Relaxed structures: La5RuTe4

Films of La5RuTe4 with (001) faces were cut to different thicknesses. Each has the bulk's composition, and bare surfaces. Indices refer to the conventional cell of the ordered crystal (I4/m). The in-plane lattice was held at the bulk's, and all atoms relaxed.

La5RuTe4 (I4/m), relaxed in PBEsol:
{"group": "I4/m", "cell": {"a": 9.928, "c": 6.424}, "sites": [["La", "2a", 0, 0, 0], ["La", "8h", 0.0925, 0.7386, 0.5], ["Ru", "2b", 0, 0, 0.5], ["Te", "8h", 0.0868, 0.6913, 0]]}

The (001) surface of La5RuTe4 (I4/m), 6.4 Å film, relaxed in r2SCAN:
20
Lattice="10.1055 0 0 0 10.1055 0 0 0 16.2124" pbc="T T F"
Te 5.984 1.951 6.283
Te 1.951 4.121 6.283
Te 8.154 5.984 6.283
Te 4.121 8.154 6.283
La 5.053 5.053 6.58
La 2.614 0.891 6.674
La 9.214 2.614 6.674
La 0.891 7.492 6.674
La 7.492 9.214 6.674
Ru 0 0 6.761
La 5.944 2.439 9.538
La 2.439 4.162 9.538
Ru 5.053 5.053 9.451
La 7.666 5.944 9.538
La 4.162 7.666 9.538
La 0 0 9.632
Te 3.102 0.932 9.93
Te 9.174 3.102 9.93
Te 0.932 7.004 9.93
Te 7.004 9.174 9.93

The (001) surface of La5RuTe4 (I4/m), 6.4 Å film, relaxed in PBEsol:
20
Lattice="9.9276 0 0 0 9.9276 0 0 0 16.2124" pbc="T T F"
Te 5.848 1.896 6.28
Te 1.896 4.08 6.28
Te 8.032 5.848 6.28
Te 4.08 8.032 6.28
La 2.664 0.937 6.744
La 8.99 2.664 6.744
La 4.964 4.964 6.742
La 0.937 7.263 6.744
La 7.263 8.99 6.744
Ru 0 0 6.816
Ru 4.964 4.964 9.396
La 0 0 9.471
La 5.901 2.299 9.469
La 2.299 4.026 9.469
La 7.628 5.901 9.469
La 4.026 7.628 9.469
Te 3.068 0.884 9.932
Te 9.044 3.068 9.932
Te 0.884 6.86 9.932
Te 6.86 9.044 9.932

The (001) surface of La5RuTe4 (I4/m), 9.6 Å film, relaxed in r2SCAN:
30
Lattice="10.1055 0 0 0 10.1055 0 0 0 19.4247" pbc="T T F"
Te 5.987 1.966 6.367
Te 1.966 4.119 6.367
Te 8.139 5.987 6.367
Te 4.119 8.139 6.367
La 2.57 0.887 6.52
La 9.219 2.57 6.52
La 0.887 7.536 6.52
La 7.536 9.219 6.52
Ru 0 0 6.554
La 5.053 5.053 7.086
La 0 0 9.712
Te 3.081 0.921 9.712
La 6.015 2.224 9.712
Te 9.184 3.081 9.712
La 2.224 4.091 9.712
Ru 5.053 5.053 9.712
La 7.882 6.015 9.712
Te 0.921 7.025 9.712
La 4.091 7.882 9.712
Te 7.025 9.184 9.712
La 5.053 5.053 12.339
Ru 0 0 12.871
La 2.57 0.887 12.905
La 9.219 2.57 12.905
La 0.887 7.536 12.905
La 7.536 9.219 12.905
Te 5.987 1.966 13.058
Te 1.966 4.119 13.058
Te 8.139 5.987 13.058
Te 4.119 8.139 13.058

The (001) surface of La5RuTe4 (I4/m), 9.6 Å film, relaxed in PBEsol:
30
Lattice="9.9276 0 0 0 9.9276 0 0 0 19.4247" pbc="T T F"
Te 5.843 1.922 6.406
Te 1.922 4.085 6.406
Te 8.006 5.843 6.406
Te 4.085 8.006 6.406
La 2.585 0.906 6.612
La 9.022 2.585 6.612
La 0.906 7.343 6.612
La 7.343 9.022 6.612
Ru 0 0 6.684
La 4.964 4.964 7.068
La 0 0 9.712
Te 3.05 0.89 9.712
La 5.932 2.194 9.712
Te 9.038 3.05 9.712
La 2.194 3.996 9.712
Ru 4.964 4.964 9.712
La 7.734 5.932 9.712
Te 0.89 6.877 9.712
La 3.996 7.734 9.712
Te 6.877 9.038 9.712
La 4.964 4.964 12.357
Ru 0 0 12.74
La 2.585 0.906 12.812
La 9.022 2.585 12.812
La 0.906 7.343 12.812
La 7.343 9.022 12.812
Te 5.843 1.922 13.019
Te 1.922 4.085 13.019
Te 8.006 5.843 13.019
Te 4.085 8.006 13.019

The (001) surface of La5RuTe4 (I4/m), 12.8 Å film, relaxed in r2SCAN:
40
Lattice="10.1055 0 0 0 10.1055 0 0 0 22.6371" pbc="T T F"
Te 6.002 1.965 6.338
Te 1.965 4.104 6.338
Te 8.141 6.002 6.338
Te 4.104 8.141 6.338
Ru 0 0 6.641
La 2.557 0.876 6.552
La 9.23 2.557 6.552
La 0.876 7.549 6.552
La 7.549 9.23 6.552
La 5.053 5.053 7.118
Ru 5.053 5.053 9.511
Te 3.083 0.911 9.727
La 6.026 2.226 9.654
Te 9.195 3.083 9.727
La 2.226 4.079 9.654
La 7.879 6.026 9.654
Te 0.911 7.023 9.727
La 4.079 7.879 9.654
Te 7.023 9.195 9.727
La 0 0 9.963
La 5.053 5.053 12.674
Te 5.964 1.97 12.91
Te 1.97 4.142 12.91
Te 8.136 5.964 12.91
Te 4.142 8.136 12.91
La 2.826 0.973 12.984
La 9.132 2.826 12.984
La 0.973 7.279 12.984
La 7.279 9.132 12.984
Ru 0 0 13.126
La 0 0 15.519
Ru 5.053 5.053 15.996
La 5.928 2.496 16.085
La 2.496 4.177 16.085
La 7.609 5.928 16.085
La 4.177 7.609 16.085
Te 3.088 0.949 16.3
Te 9.157 3.088 16.3
Te 0.949 7.017 16.3
Te 7.017 9.157 16.3

The (001) surface of La5RuTe4 (I4/m), 12.8 Å film, relaxed in PBEsol:
40
Lattice="9.9276 0 0 0 9.9276 0 0 0 22.6371" pbc="T T F"
Te 5.859 1.927 6.405
Te 1.927 4.068 6.405
Te 8.001 5.859 6.405
Te 4.068 8.001 6.405
La 2.58 0.896 6.663
La 9.032 2.58 6.663
La 0.896 7.347 6.663
La 7.347 9.032 6.663
Ru 0 0 6.783
La 4.964 4.964 7.163
Ru 4.964 4.964 9.568
La 5.934 2.181 9.689
La 2.181 3.994 9.689
La 7.746 5.934 9.689
La 3.994 7.746 9.689
Te 3.039 0.891 9.763
Te 9.036 3.039 9.763
Te 0.891 6.889 9.763
Te 6.889 9.036 9.763
La 0 0 9.889
La 4.964 4.964 12.749
La 2.783 0.97 12.948
Te 5.855 1.925 12.874
La 8.958 2.783 12.948
Te 1.925 4.073 12.874
Te 8.003 5.855 12.874
La 0.97 7.145 12.948
Te 4.073 8.003 12.874
La 7.145 8.958 12.948
Ru 0 0 13.069
La 0 0 15.474
Ru 4.964 4.964 15.854
La 5.859 2.384 15.974
La 2.384 4.068 15.974
La 7.544 5.859 15.974
La 4.068 7.544 15.974
Te 3.037 0.896 16.232
Te 9.032 3.037 16.232
Te 0.896 6.891 16.232
Te 6.891 9.032 16.232
